Relaxed structures: TaCrGa

In TaCrGa, one Cr atom in 12 was replaced by Mn or Fe. All runs used one cell of 36 atoms, in which the atoms and the lattice relaxed.

TaCrGa (C2/m), relaxed in r2SCAN (doubtful: the cells may differ in a second way, such as a distortion that only some of them made, so their differences needn't come from the stated change):
{"group": "C2/m", "cell": {"a": 8.533, "b": 5.036, "c": 4.878, "beta": 124.86}, "sites": [["Cr", "2b", 0, 0.5, 0], ["Cr", "2d", 0, 0.5, 0.5], ["Ga", "4e", 0.25, 0.25, 0], ["Ta", "4i", 0.1289, 0, 0.3791]]}

TaCrGa (C2/m), relaxed in PBEsol (doubtful: the cells may differ in a second way, such as a distortion that only some of them made, so their differences needn't come from the stated change):
{"group": "C2/m", "cell": {"a": 8.484, "b": 5.019, "c": 4.845, "beta": 124.82}, "sites": [["Cr", "2b", 0, 0.5, 0], ["Cr", "2d", 0, 0.5, 0.5], ["Ga", "4e", 0.25, 0.25, 0], ["Ta", "4i", 0.1283, 0, 0.3786]]}

TaCrGa (C2/m), relaxed in r2SCAN+rVV10 (doubtful: the cells may differ in a second way, such as a distortion that only some of them made, so their differences needn't come from the stated change):
{"group": "C2/m", "cell": {"a": 8.511, "b": 5.02, "c": 4.865, "beta": 124.86}, "sites": [["Cr", "2b", 0, 0.5, 0], ["Cr", "2d", 0, 0.5, 0.5], ["Ga", "4e", 0.25, 0.25, 0], ["Ta", "4i", 0.1287, 0, 0.3789]]}

TaCrGa (started in C2/m), relaxed in HSE12 (doubtful: the cells may differ in a second way, such as a distortion that only some of them made, so their differences needn't come from the stated change):
{"group": "Imma", "cell": {"a": 4.875, "b": 5.052, "c": 6.966}, "sites": [["Cr", "4d", 0.25, 0.25, 0.75], ["Ga", "4a", 0, 0, 0], ["Ta", "4e", 0, 0.25, 0.3832]]}

TaCrGa (C2/m), relaxed in HSE06 (doubtful: the cells may differ in a second way, such as a distortion that only some of them made, so their differences needn't come from the stated change):
{"group": "C2/m", "cell": {"a": 8.503, "b": 5.061, "c": 4.876, "beta": 124.98}, "sites": [["Cr", "2b", 0, 0.5, 0], ["Cr", "2d", 0, 0.5, 0.5], ["Ga", "4e", 0.25, 0.25, 0], ["Ta", "4i", 0.1324, 0, 0.3825]]}

Mn substituting for Cr in TaCrGa (C2/m), 1 in 12, relaxed in r2SCAN (doubtful: the cells may differ in a second way, such as a distortion that only some of them made, so their differences needn't come from the stated change):
{"group": "C2/m", "cell": {"a": 8.52, "b": 15.083, "c": 8.538, "beta": 110.29}, "sites": [["Cr", "2d", 0, 0.5, 0.5], ["Cr", "4g", 0, 0.3336, 0], ["Cr", "4h", 0, 0.1666, 0.5], ["Cr", "4i", 0.2491, 0, 0.2498], ["Cr", "8j", 0.2493, 0.1663, 0.7501], ["Ga", "4e", 0.25, 0.25, 0], ["Ga", "4f", 0.25, 0.25, 0.5], ["Ga", "8j", 0.2479, 0.0832, 0.9999], ["Ga", "8j", 0.2498, 0.4167, 0.4999], ["Mn", "2a", 0, 0, 0], ["Ta", "4i", 0.0606, 0.5, 0.1885], ["Ta", "4i", 0.061, 0, 0.6893], ["Ta", "8j", 0.0605, 0.1668, 0.1898], ["Ta", "8j", 0.0614, 0.3337, 0.6898]]}

Mn substituting for Cr in TaCrGa (C2/m), 1 in 12, relaxed in PBEsol (doubtful: the cells may differ in a second way, such as a distortion that only some of them made, so their differences needn't come from the stated change):
{"group": "C2/m", "cell": {"a": 8.469, "b": 15.041, "c": 8.487, "beta": 110.34}, "sites": [["Cr", "2c", 0, 0, 0.5], ["Cr", "4g", 0, 0.1665, 0], ["Cr", "4h", 0, 0.3334, 0.5], ["Cr", "4i", 0.2499, 0.5, 0.2502], ["Cr", "8j", 0.2495, 0.3336, 0.7502], ["Ga", "4e", 0.25, 0.25, 0], ["Ga", "4f", 0.25, 0.25, 0.5], ["Ga", "8j", 0.2481, 0.4168, 0], ["Ga", "8j", 0.2498, 0.0833, 0.4998], ["Mn", "2b", 0, 0.5, 0], ["Ta", "4i", 0.0607, 0, 0.1883], ["Ta", "4i", 0.0611, 0.5, 0.6894], ["Ta", "8j", 0.0608, 0.3333, 0.1896], ["Ta", "8j", 0.0616, 0.1663, 0.6896]]}

Mn substituting for Cr in TaCrGa (C2/m), 1 in 12, relaxed in r2SCAN+rVV10 (doubtful: the cells may differ in a second way, such as a distortion that only some of them made, so their differences needn't come from the stated change):
{"group": "C2/m", "cell": {"a": 8.498, "b": 15.037, "c": 8.516, "beta": 110.3}, "sites": [["Cr", "2c", 0, 0, 0.5], ["Cr", "4g", 0, 0.1664, 0], ["Cr", "4h", 0, 0.3334, 0.5], ["Cr", "4i", 0.2491, 0.5, 0.2498], ["Cr", "8j", 0.2494, 0.3337, 0.7501], ["Ga", "4e", 0.25, 0.25, 0], ["Ga", "4f", 0.25, 0.25, 0.5], ["Ga", "8j", 0.2479, 0.4168, 0], ["Ga", "8j", 0.2498, 0.0833, 0.4999], ["Mn", "2b", 0, 0.5, 0], ["Ta", "4i", 0.0607, 0, 0.1884], ["Ta", "4i", 0.061, 0.5, 0.6892], ["Ta", "8j", 0.0606, 0.3332, 0.1897], ["Ta", "8j", 0.0615, 0.1663, 0.6897]]}

Mn substituting for Cr in TaCrGa (C2/m), 1 in 12, relaxed in HSE12 (doubtful: the cells may differ in a second way, such as a distortion that only some of them made, so their differences needn't come from the stated change):
{"group": "C2/m", "cell": {"a": 8.482, "b": 15.172, "c": 8.5, "beta": 110.08}, "sites": [["Cr", "2c", 0, 0, 0.5], ["Cr", "4g", 0, 0.1664, 0], ["Cr", "4h", 0, "1/3", 0.5], ["Cr", "4i", 0.2489, 0.5, 0.2493], ["Cr", "8j", 0.2494, 0.3335, 0.7498], ["Ga", "4e", 0.25, 0.25, 0], ["Ga", "4f", 0.25, 0.25, 0.5], ["Ga", "8j", 0.2481, 0.4167, 0.9997], ["Ga", "8j", 0.2497, 0.0833, 0.4999], ["Mn", "2b", 0, 0.5, 0], ["Ta", "4i", 0.0584, 0, 0.1913], ["Ta", "4i", 0.0585, 0.5, 0.6908], ["Ta", "8j", 0.0581, 0.333, 0.1925], ["Ta", "8j", 0.0587, 0.1664, 0.6921]]}

Mn substituting for Cr in TaCrGa (C2/m), 1 in 12, relaxed in HSE06 (doubtful: the cells may differ in a second way, such as a distortion that only some of them made, so their differences needn't come from the stated change):
{"group": "C2/m", "cell": {"a": 8.484, "b": 15.18, "c": 8.505, "beta": 110.09}, "sites": [["Cr", "2d", 0, 0.5, 0.5], ["Cr", "4g", 0, 0.3337, 0], ["Cr", "4h", 0, 0.1667, 0.5], ["Cr", "4i", 0.249, 0, 0.2495], ["Cr", "8j", 0.2492, 0.1663, 0.7498], ["Ga", "4e", 0.25, 0.25, 0], ["Ga", "4f", 0.25, 0.25, 0.5], ["Ga", "8j", 0.2478, 0.0832, 0.9998], ["Ga", "8j", 0.2498, 0.4167, 0.5001], ["Mn", "2a", 0, 0, 0], ["Ta", "4i", 0.0586, 0.5, 0.1907], ["Ta", "4i", 0.0591, 0, 0.6903], ["Ta", "8j", 0.0584, 0.1669, 0.192], ["Ta", "8j", 0.0592, 0.3337, 0.6918]]}

Fe substituting for Cr in TaCrGa (C2/m), 1 in 12, spin-polarized, relaxed in r2SCAN (doubtful):
{"group": "C2/m", "cell": {"a": 8.68, "b": 15.205, "c": 8.652, "beta": 110.63}, "sites": [["Cr", "2d", 0, 0.5, 0.5], ["Cr", "4g", 0, 0.3351, 0], ["Cr", "4h", 0, 0.1644, 0.5], ["Cr", "4i", 0.2437, 0.5, 0.7456], ["Cr", "8j", 0.2499, 0.3359, 0.2493], ["Fe", "2a", 0, 0, 0], ["Ga", "4e", 0.25, 0.25, 0], ["Ga", "4f", 0.25, 0.25, 0.5], ["Ga", "8j", 0.2469, 0.0832, 0.0026], ["Ga", "8j", 0.249, 0.4163, 0.5005], ["Ta", "4i", 0.0631, 0, 0.6889], ["Ta", "4i", 0.0656, 0.5, 0.1835], ["Ta", "8j", 0.062, 0.3312, 0.6875], ["Ta", "8j", 0.0629, 0.1653, 0.1856]]}

Fe substituting for Cr in TaCrGa (C2/m), 1 in 12, spin-polarized, relaxed in PBEsol (doubtful: the cells may differ in a second way, such as a distortion that only some of them made, so their differences needn't come from the stated change):
{"group": "C2/m", "cell": {"a": 8.466, "b": 15.033, "c": 8.49, "beta": 110.35}, "sites": [["Cr", "2d", 0, 0.5, 0.5], ["Cr", "4g", 0, 0.3333, 0], ["Cr", "4h", 0, 0.1668, 0.5], ["Cr", "4i", 0.2474, 0.5, 0.7476], ["Cr", "8j", 0.2498, 0.1662, 0.7508], ["Fe", "2a", 0, 0, 0], ["Ga", "4e", 0.25, 0.25, 0], ["Ga", "4f", 0.25, 0.25, 0.5], ["Ga", "8j", 0.2471, 0.0831, 0.0005], ["Ga", "8j", 0.2498, 0.4167, 0.4992], ["Ta", "4i", 0.0605, 0, 0.6887], ["Ta", "4i", 0.0608, 0.5, 0.1872], ["Ta", "8j", 0.0611, 0.1668, 0.1901], ["Ta", "8j", 0.062, 0.3339, 0.6898]]}

Fe substituting for Cr in TaCrGa (C2/m), 1 in 12, spin-polarized, relaxed in r2SCAN+rVV10 (doubtful):
{"group": "C2/m", "cell": {"a": 8.648, "b": 15.149, "c": 8.62, "beta": 110.6}, "sites": [["Cr", "2d", 0, 0.5, 0.5], ["Cr", "4g", 0, 0.335, 0], ["Cr", "4h", 0, 0.1644, 0.5], ["Cr", "4i", 0.2435, 0.5, 0.7456], ["Cr", "8j", 0.25, 0.1641, 0.7507], ["Fe", "2a", 0, 0, 0], ["Ga", "4e", 0.25, 0.25, 0], ["Ga", "4f", 0.25, 0.25, 0.5], ["Ga", "8j", 0.247, 0.0832, 0.0025], ["Ga", "8j", 0.249, 0.4163, 0.5005], ["Ta", "4i", 0.063, 0, 0.6887], ["Ta", "4i", 0.0653, 0.5, 0.1839], ["Ta", "8j", 0.0619, 0.3313, 0.6877], ["Ta", "8j", 0.0627, 0.1654, 0.1858]]}
